Relaxed structures: C2H5NO2

Hydrostatic pressure was applied to C2H5NO2. The atoms and the lattice relaxed at each pressure.

C2H5NO2 (P31), relaxed in HSE06+D3 (VASP):
{"group": "P3_1", "cell": {"a": 6.979, "c": 5.449}, "sites": [["C", "3a", 0.0569, 0.7538, 0.4952], ["C", "3a", 0.0591, 0.7258, 0.2189], ["H", "3a", 0.1312, 0.1292, 0.8669], ["H", "3a", 0.1775, 0.4, 0.9055], ["H", "3a", 0.4394, 0.3557, 0.1426], ["H", "3a", 0.4711, 0.0396, 0.2385], ["H", "3a", 0.5168, 0.2651, 0.8956], ["N", "3a", 0.456, 0.3657, 0.9514], ["O", "3a", 0.1168, 0.3275, 0.436], ["O", "3a", 0.4489, 0.3545, 0.458]]}

C2H5NO2 (P31), relaxed in rVV10 (our DFT code):
{"group": "P3_1", "cell": {"a": 6.971, "c": 5.523}, "sites": [["C", "3a", 0.0581, 0.7268, 0.2187], ["C", "3a", 0.0592, 0.758, 0.4938], ["H", "3a", 0.0003, 0.8742, 0.5328], ["H", "3a", 0.1735, 0.4, 0.9022], ["H", "3a", 0.4354, 0.3536, 0.143], ["H", "3a", 0.4712, 0.0398, 0.2403], ["H", "3a", 0.5157, 0.262, 0.8985], ["N", "3a", 0.4538, 0.364, 0.9528], ["O", "3a", 0.115, 0.3246, 0.4327], ["O", "3a", 0.4508, 0.3525, 0.4605]]}

C2H5NO2 (P31), relaxed in r2SCAN+D3(BJ) (our DFT code):
{"group": "P3_1", "cell": {"a": 6.909, "c": 5.461}, "sites": [["C", "3a", 0.0586, 0.7273, 0.218], ["C", "3a", 0.0624, 0.7587, 0.4944], ["H", "3a", 0.007, 0.8779, 0.5343], ["H", "3a", 0.1752, 0.4055, 0.9017], ["H", "3a", 0.4346, 0.3521, 0.1437], ["H", "3a", 0.4721, 0.0401, 0.2405], ["H", "3a", 0.513, 0.261, 0.8971], ["N", "3a", 0.4525, 0.3635, 0.953], ["O", "3a", 0.1162, 0.3265, 0.4309], ["O", "3a", 0.4488, 0.3484, 0.4617]]}

C2H5NO2 (P31), at 1 GPa, relaxed in HSE06+D3 (VASP):
{"group": "P3_1", "cell": {"a": 6.885, "c": 5.421}, "sites": [["C", "3a", 0.06, 0.7277, 0.2182], ["C", "3a", 0.0606, 0.7576, 0.4954], ["H", "3a", 0.0029, 0.8757, 0.5341], ["H", "3a", 0.1739, 0.4026, 0.9049], ["H", "3a", 0.4375, 0.3546, 0.1445], ["H", "3a", 0.4709, 0.04, 0.2384], ["H", "3a", 0.5145, 0.2613, 0.8966], ["N", "3a", 0.4539, 0.3643, 0.9524], ["O", "3a", 0.1138, 0.3253, 0.4319], ["O", "3a", 0.4499, 0.3537, 0.4589]]}

C2H5NO2 (P31), at 1 GPa, relaxed in rVV10 (our DFT code):
{"group": "P3_1", "cell": {"a": 6.884, "c": 5.491}, "sites": [["C", "3a", 0.0595, 0.7288, 0.2179], ["C", "3a", 0.064, 0.7619, 0.4941], ["H", "3a", 0.0073, 0.8818, 0.5338], ["H", "3a", 0.1709, 0.4046, 0.9016], ["H", "3a", 0.4331, 0.3523, 0.1451], ["H", "3a", 0.4712, 0.0402, 0.2402], ["H", "3a", 0.5124, 0.258, 0.8991], ["N", "3a", 0.4513, 0.3626, 0.9538], ["O", "3a", 0.1122, 0.3232, 0.4283], ["O", "3a", 0.4512, 0.3512, 0.4614]]}

C2H5NO2 (P31), at 1 GPa, relaxed in r2SCAN+D3(BJ) (our DFT code):
{"group": "P3_1", "cell": {"a": 6.825, "c": 5.428}, "sites": [["C", "3a", 0.0599, 0.7291, 0.2172], ["C", "3a", 0.0671, 0.762, 0.4948], ["H", "3a", 0.0144, 0.885, 0.5357], ["H", "3a", 0.1737, 0.4109, 0.9011], ["H", "3a", 0.433, 0.3512, 0.1457], ["H", "3a", 0.4718, 0.0408, 0.2403], ["H", "3a", 0.5101, 0.2573, 0.8975], ["N", "3a", 0.4505, 0.3625, 0.9539], ["O", "3a", 0.1134, 0.325, 0.4266], ["O", "3a", 0.4493, 0.3472, 0.4624]]}

C2H5NO2 (P31), at 2 GPa, relaxed in HSE06+D3 (VASP):
{"group": "P3_1", "cell": {"a": 6.808, "c": 5.395}, "sites": [["C", "3a", 0.0608, 0.729, 0.2176], ["C", "3a", 0.0644, 0.7605, 0.4957], ["H", "3a", 0.0086, 0.8817, 0.5351], ["H", "3a", 0.1722, 0.4067, 0.9042], ["H", "3a", 0.4362, 0.3539, 0.1462], ["H", "3a", 0.4706, 0.0406, 0.2382], ["H", "3a", 0.5122, 0.2581, 0.8972], ["N", "3a", 0.4524, 0.3634, 0.9532], ["O", "3a", 0.1114, 0.3237, 0.4281], ["O", "3a", 0.4509, 0.3531, 0.4597]]}

C2H5NO2 (P31), at 2 GPa, relaxed in rVV10 (our DFT code):
{"group": "P3_1", "cell": {"a": 6.813, "c": 5.461}, "sites": [["C", "3a", 0.0605, 0.7301, 0.2172], ["C", "3a", 0.068, 0.7648, 0.4944], ["H", "3a", 0.013, 0.8876, 0.5347], ["H", "3a", 0.1689, 0.4085, 0.9013], ["H", "3a", 0.4317, 0.3518, 0.1469], ["H", "3a", 0.4707, 0.0403, 0.2401], ["H", "3a", 0.51, 0.2553, 0.8996], ["N", "3a", 0.4496, 0.3621, 0.9547], ["O", "3a", 0.1104, 0.3224, 0.4243], ["O", "3a", 0.4518, 0.35, 0.4622]]}

C2H5NO2 (P31), at 2 GPa, relaxed in r2SCAN+D3(BJ) (our DFT code):
{"group": "P3_1", "cell": {"a": 6.756, "c": 5.398}, "sites": [["C", "3a", 0.0608, 0.7304, 0.2164], ["C", "3a", 0.0709, 0.7646, 0.4952], ["H", "3a", 0.0201, 0.8904, 0.5371], ["H", "3a", 0.1723, 0.4151, 0.9006], ["H", "3a", 0.4321, 0.3511, 0.1476], ["H", "3a", 0.471, 0.0408, 0.2399], ["H", "3a", 0.5082, 0.2551, 0.8979], ["N", "3a", 0.4492, 0.3623, 0.9547], ["O", "3a", 0.1115, 0.3237, 0.4227], ["O", "3a", 0.45, 0.3461, 0.4631]]}

C2H5NO2 (P31), at 4 GPa, relaxed in HSE06+D3 (VASP):
{"group": "P3_1", "cell": {"a": 6.687, "c": 5.345}, "sites": [["C", "3a", 0.0622, 0.7311, 0.2164], ["C", "3a", 0.0711, 0.7652, 0.4963], ["H", "3a", 0.0185, 0.8915, 0.5373], ["H", "3a", 0.1694, 0.414, 0.9031], ["H", "3a", 0.4344, 0.3534, 0.1494], ["H", "3a", 0.4695, 0.0408, 0.2377], ["H", "3a", 0.5087, 0.2539, 0.898], ["N", "3a", 0.4498, 0.3628, 0.9547], ["O", "3a", 0.1084, 0.3217, 0.4212], ["O", "3a", 0.4523, 0.3511, 0.4612]]}

C2H5NO2 (P31), at 4 GPa, relaxed in rVV10 (our DFT code):
{"group": "P3_1", "cell": {"a": 6.7, "c": 5.406}, "sites": [["C", "3a", 0.0033, 0.6046, 0.8825], ["C", "3a", 0.0275, 0.5918, 0.1619], ["H", "3a", 0.0786, 0.1601, 0.5667], ["H", "3a", 0.2069, 0.6435, 0.2037], ["H", "3a", 0.2548, 0.2364, 0.8169], ["H", "3a", 0.293, 0.0957, 0.5728], ["H", "3a", 0.5002, 0.083, 0.9006], ["N", "3a", 0.248, 0.2194, 0.6228], ["O", "3a", 0.0122, 0.4536, 0.7506], ["O", "3a", 0.2282, 0.2137, 0.1302]]}

C2H5NO2 (P31), at 4 GPa, relaxed in r2SCAN+D3(BJ) (our DFT code):
{"group": "P3_1", "cell": {"a": 6.645, "c": 5.343}, "sites": [["C", "3a", 0.0033, 0.6044, 0.8819], ["C", "3a", 0.0253, 0.5897, 0.1626], ["H", "3a", 0.0799, 0.1616, 0.565], ["H", "3a", 0.2039, 0.6383, 0.2053], ["H", "3a", 0.2533, 0.236, 0.8176], ["H", "3a", 0.2928, 0.0959, 0.5726], ["H", "3a", 0.5024, 0.0876, 0.9005], ["N", "3a", 0.2483, 0.2198, 0.6228], ["O", "3a", 0.0099, 0.4528, 0.7493], ["O", "3a", 0.226, 0.2158, 0.1311]]}
